Computed properties of In2ScAlAs4 (P3m1)

This crystal was derived from In2GaAlAs4 (P3m1; itself made from InAs by substitution) by replacing Ga by Sc.

The geometry is from PBEsol (Quantum ESPRESSO, 50 Ry cutoff) under symmetry constraints. Values from the machine-learned potential PET-OMat-S follow a separate relaxation.

Computing times, on virtual CPUs of a shared server
Method | k-points | One run
PBEsol (Quantum ESPRESSO) | 10×10×3 | 3.1 min on 8 CPUs
PET-OMat-S | n/a | under 1 s on 1 CPU
One run is the wall time to compute the 8-atom cell from scratch, at fixed geometry with those k-points, plus any analysis of its bands, orbitals and charges, which differs between methods.

The crystal is trigonal, P3m1 (No. 156), with a = 4.224 Å, c = 13.857 Å. Its sites are Al 1b (1/3, 2/3, 0.2494); Sc 1a (0, 0, 0.0048); As 1b (1/3, 2/3, 0.4278), 1a (0, 0, 0.1963), 1b (1/3, 2/3, 0.9417), 1a (0, 0, 0.6850); In 1b (1/3, 2/3, 0.7517), 1a (0, 0, 0.4943). Sc has 4 As at 2.59 to 2.65 Å; Al has 4 As at 2.47 to 2.55 Å; In has 4 As at 2.61 to 2.64 Å.

At 0 K, PET-OMat-S finds no imaginary vibration in a supercell of 32 atoms.

Property | PBEsol | PET-OMat-S
Band gap (eV) | 0.51 | n/a
Formation energy (eV/atom) | −0.375 | −0.418
Volume per atom (Å³) | 26.77 | 27.88
Bulk modulus (GPa) | n/a | 53
Harmonic-mean electron mass (m_e) | 0.074 | n/a
Harmonic-mean hole mass (m_e) | 0.19 | n/a

In PBEsol the gap is direct; the valence edge is mainly As p. The tight-binding model GFN1-xTB has no result, as it failed a test of convergence.